Crystal record: Hg3Zn3S4Te2 (Cm)

Hg3Zn3S4Te2 was modelled from Hg3Zn3Se4Te2 (Cm; itself made from ZnSe by substitution) by replacing Se by S.

Structure relaxed by r2SCAN in our DFT code. Also run on that structure: the hybrid HSE06 (VASP). Relaxed separately: PBEsol (our DFT code).

Computing times, on virtual CPUs of a shared AMD EPYC server
Method | k-points | One run
r2SCAN (our DFT code) | 6×6×3 | 3.4 min on 1 CPU
PBEsol (our DFT code) | 6×6×3 | 2.2 min on 1 CPU
TASK (VASP) | 6×6×3 | not given
r2SCAN+D3(BJ) (our DFT code) | 6×6×3 | 90 s on 1 CPU
HSE06 (VASP) | 4×4×2 | not given
r2SCANh (our DFT code) | 4×4×2 | 2.7 min on 2 CPUs
One run is the wall time to compute the 12-atom cell from scratch, at fixed geometry with those k-points, plus any analysis of its bands, orbitals and charges, which differs between methods. Semilocal runs correct the energies, forces and stresses of r2SCANh (our DFT code) for a coarse k-mesh, and a single run's time leaves them out.

Spin-orbit coupling is left out of the properties listed below, though the crystal holds Hg and Te. The formation energy's elemental references include the S8 molecule.

Property | Method and value
Band gap (eV) | r2SCAN gives 0.40, HSE06 gives 0.92, PBEsol gives 0.02
Formation energy (eV/atom) | r2SCAN gives −0.458, PBEsol gives −0.361
Volume per atom (Å³) | r2SCAN gives 25.61, PBEsol gives 24.98
Bulk modulus (GPa) | PBEsol gives 57
Harmonic-mean electron mass (m_e) | r2SCAN gives 0.074
Harmonic-mean hole mass (m_e) | r2SCAN gives 0.17

In r2SCAN the valence edge is mainly Te p and S p; the conduction edge is mainly Hg s and Zn s.

At 0 K, r2SCAN finds no imaginary vibration at the zone centre.

The crystal is monoclinic (Cm). Its primitive cell in fractional coordinates:
a, b, c = 4.182, 7.943, 9.958 Å; α, β, γ = 105.06°, 90°, 105.26°
Zn 0.5412 0.0823 0.0978
Zn 0.2853 0.5706 0.08
Zn 0.2212 0.4424 0.4572
S 0.4308 0.8616 0.2274
S 0.4912 0.9824 0.8525
S 0.1 0.1999 0.5615
S 0.8081 0.6162 0.5027
Te 0.1462 0.2924 0.1849
Te 0.7745 0.549 0.9232
Hg 0.8963 0.7927 0.7602
Hg 0.6139 0.2278 0.7191
Hg 0.9413 0.8827 0.3835